Au2Sc2SeS3 (Cm)

Au2Sc2SeS3 was modelled from AuGaSe2 (I-42m) by replacing 75% of the Se by S in an ordered pattern, then replacing Ga by Sc.

Structure relaxed by HSE06 in our DFT code. Also run on that structure: SCAN (GPAW). Relaxed separately: r2SCAN (our DFT code).

Computing times, on virtual CPUs of a shared AMD EPYC server
Method | k-points | One run
HSE06 (our DFT code) | 4×4×4 | 94 s on 2 CPUs
r2SCAN (our DFT code) | 5×5×5 | 86 s on 1 CPU
SCAN (GPAW) | 5×5×5 | not given
TASK (GPAW) | 5×5×5 | not given
DD-PBE0 (VASP) | 3×3×3 | not given
One run is the wall time to compute the 8-atom cell from scratch, at fixed geometry with those k-points, plus any analysis of its bands, orbitals and charges, which differs between methods. One run of DD-PBE0 (VASP) leaves out the run for its permittivity. Semilocal runs correct the energies, forces and stresses of HSE06 (our DFT code) for a coarse k-mesh, and a single run's time leaves them out.

The formation energy's elemental references include the S8 molecule.

The crystal is monoclinic (Cm). Its primitive cell in JSON:
{"lattice_angstrom": [[-5.7629, 0.0024, -0.0235], [-0.0024, 5.7629, 0.0235], [2.8571, -2.9082, -6.3023]], "species": ["Sc", "Sc", "S", "S", "S", "Se", "Au", "Au"], "fractional": [[0.2486, 0.7509, 0.4952], [0.7443, 0.2467, 0.4952], [0.42, 0.4186, 0.271], [0.5726, 0.147, 0.7196], [0.8525, 0.8511, 0.271], [0.1677, 0.5816, 0.7493], [0.8702, 0.8784, 0.7487], [0.1241, 0.1257, 0.2498]]}

Property | HSE06 | r2SCAN | SCAN
Band gap (eV) | 2.26 | 1.59 | 1.68
Formation energy (eV/atom) | −1.204 | −1.228 | n/a
Volume per atom (Å³) | 26.16 | 25.10 | n/a
Harmonic-mean electron mass (m_e) | n/a | 0.999 | n/a
Harmonic-mean hole mass (m_e) | n/a | 0.68 | n/a

In HSE06 the gap is nearly direct. TASK in the program GPAW disagrees on the harmonic-mean electron mass, giving 1.345 m_e. The machine-learned potential PET-MAD-S 1.6+D3(BJ) has no result, as it relaxes the parent to another structure.

At 0 K, HSE06 finds no imaginary vibration at the zone centre.